Crystal record: BaAu2Se4 (I41/a)

This crystal was derived from SrAu2O4 (I41/a) by replacing O by Se, then replacing Sr by Ba.

The geometry is from LDA (Quantum ESPRESSO, 40 Ry cutoff) under symmetry constraints. Single-point runs followed with the hybrid HSE06@PBE (GPAW). Values from the machine-learned potential MACE-MPA-0 follow a separate relaxation.

Computing times, on virtual CPUs of a shared server
Method | k-points | One run
LDA (Quantum ESPRESSO) | 4×4×4 | 2.3 min on 6 CPUs
HSE06@PBE (GPAW) | 3×3×3 | not given
MACE-MPA-0 | n/a | under 1 s on 1 CPU
One run is the wall time to compute the 14-atom cell from scratch, at fixed geometry with those k-points, plus any analysis of its bands, orbitals and charges, which differs between methods.

The crystal is tetragonal (I41/a). Its primitive cell in POSCAR format:
BaAu2Se4
1.0
-3.8366 3.8366 6.2644
3.8366 -3.8366 6.2644
3.8366 3.8366 -6.2644
Se Ba Au
8 2 4
Direct
0.0542 0.4238 0.0788
0.7254 0.3041 0.1304
0.1738 0.595 0.8696
0.345 0.9754 0.9212
0.6958 0.8262 0.4212
0.0246 0.9458 0.3696
0.405 0.2746 0.5788
0.5762 0.655 0.6304
0.75 0.25 0.5
0 0 0
0.375 0.625 0.75
0.375 0.125 0.75
0.875 0.625 0.25
0.375 0.625 0.25

Ba has 8 Se at 3.23 to 3.28 Å; Au has 4 Se at 2.45 to 2.47 Å.

At 0 K, MACE-MPA-0 finds no imaginary vibration at the zone centre.

Method | Band gap (eV) | Formation energy (eV/atom) | Volume per atom (Å³) | Bulk modulus (GPa)
LDA | 0.48 | −0.601 | 26.35 | n/a
HSE06@PBE | 0.99 | n/a | n/a | n/a
MACE-MPA-0 | n/a | −0.600 | 29.46 | 37

In LDA the valence edge is mainly Se p; the conduction edge is mainly Se p and Au d.